Relaxed structures: Ga2Al2P3Sb

Superlattices of Ga2Al2P3Sb and Ga2B2P3Sb were built with (0001) interfaces. Each has n planes of Al and then n of B, and n was varied. Indices refer to the conventional cell of the ordered crystal (P3m1). Each stands free: its atoms and lattice relaxed, so the two kinds of layer share one in-plane lattice. The two pure crystals are given unstrained, in the same structure.

Ga2Al2P3Sb (P3m1), relaxed in r2SCAN (VASP):
{"group": "P3m1", "cell": {"a": 3.968, "c": 13.124}, "sites": [["Al", "1a", 0, 0, 0.2324], ["Al", "1a", 0, 0, 0.7551], ["Ga", "1c", "2/3", "1/3", 0.5192], ["Ga", "1c", "2/3", "1/3", 0.9951], ["P", "1a", 0, 0, 0.9368], ["P", "1c", "2/3", "1/3", 0.1769], ["P", "1c", "2/3", "1/3", 0.699], ["Sb", "1a", 0, 0, 0.4356]]}

Ga2Al2P3Sb (P3m1), relaxed in PBEsol (VASP):
{"group": "P3m1", "cell": {"a": 3.961, "c": 13.086}, "sites": [["Al", "1a", 0, 0, 0.2316], ["Al", "1a", 0, 0, 0.7554], ["Ga", "1c", "2/3", "1/3", 0.5198], ["Ga", "1c", "2/3", "1/3", 0.9945], ["P", "1a", 0, 0, 0.9375], ["P", "1c", "2/3", "1/3", 0.1765], ["P", "1c", "2/3", "1/3", 0.6993], ["Sb", "1a", 0, 0, 0.4353]]}

Ga2AlBP3Sb (P3m1), 1 + 1 superlattice, relaxed in PBEsol (VASP):
{"group": "P3m1", "cell": {"a": 3.782, "c": 12.764}, "sites": [["Al", "1a", 0, 0, 0.7575], ["B", "1a", 0, 0, 0.234], ["Ga", "1b", "1/3", "2/3", 0.0077], ["Ga", "1b", "1/3", "2/3", 0.5106], ["P", "1a", 0, 0, 0.9424], ["P", "1b", "1/3", "2/3", 0.1927], ["P", "1b", "1/3", "2/3", 0.6918], ["Sb", "1a", 0, 0, 0.4134]]}

Ga2AlBP3Sb (P3m1), 2 + 2 superlattice, relaxed in r2SCAN (VASP):
{"group": "P3m1", "cell": {"a": 3.802, "c": 25.58}, "sites": [["Al", "1a", 0, 0, 0.6093], ["Al", "1a", 0, 0, 0.8841], ["B", "1a", 0, 0, 0.1236], ["B", "1a", 0, 0, 0.3756], ["Ga", "1b", "1/3", "2/3", 0.0089], ["Ga", "1b", "1/3", "2/3", 0.2618], ["Ga", "1b", "1/3", "2/3", 0.4853], ["Ga", "1b", "1/3", "2/3", 0.7611], ["P", "1a", 0, 0, 0.4532], ["P", "1a", 0, 0, 0.9764], ["P", "1b", "1/3", "2/3", 0.1014], ["P", "1b", "1/3", "2/3", 0.3525], ["P", "1b", "1/3", "2/3", 0.5781], ["P", "1b", "1/3", "2/3", 0.8519], ["Sb", "1a", 0, 0, 0.2133], ["Sb", "1a", 0, 0, 0.7133]]}

Ga2AlBP3Sb (P3m1), 2 + 2 superlattice, relaxed in PBEsol (VASP):
{"group": "P3m1", "cell": {"a": 3.773, "c": 25.604}, "sites": [["Al", "1a", 0, 0, 0.6081], ["Al", "1a", 0, 0, 0.8857], ["B", "1a", 0, 0, 0.1234], ["B", "1a", 0, 0, 0.3746], ["Ga", "1b", "1/3", "2/3", 0.0105], ["Ga", "1b", "1/3", "2/3", 0.2626], ["Ga", "1b", "1/3", "2/3", 0.4839], ["Ga", "1b", "1/3", "2/3", 0.7622], ["P", "1a", 0, 0, 0.452], ["P", "1a", 0, 0, 0.9776], ["P", "1b", "1/3", "2/3", 0.1026], ["P", "1b", "1/3", "2/3", 0.3529], ["P", "1b", "1/3", "2/3", 0.5765], ["P", "1b", "1/3", "2/3", 0.8525], ["Sb", "1a", 0, 0, 0.2128], ["Sb", "1a", 0, 0, 0.7123]]}

Ga2B2P3Sb (P3m1), unstable to distortion according to a learned potential, relaxed in PBEsol (VASP):
{"group": "P3m1", "cell": {"a": 3.257, "c": 14.829}, "sites": [["B", "1a", 0, 0, 0.2013], ["B", "1a", 0, 0, 0.7867], ["Ga", "1c", "2/3", "1/3", 0.0045], ["Ga", "1c", "2/3", "1/3", 0.573], ["P", "1a", 0, 0, 0.9192], ["P", "1c", "2/3", "1/3", 0.1622], ["P", "1c", "2/3", "1/3", 0.7438], ["Sb", "1a", 0, 0, 0.3593]]}
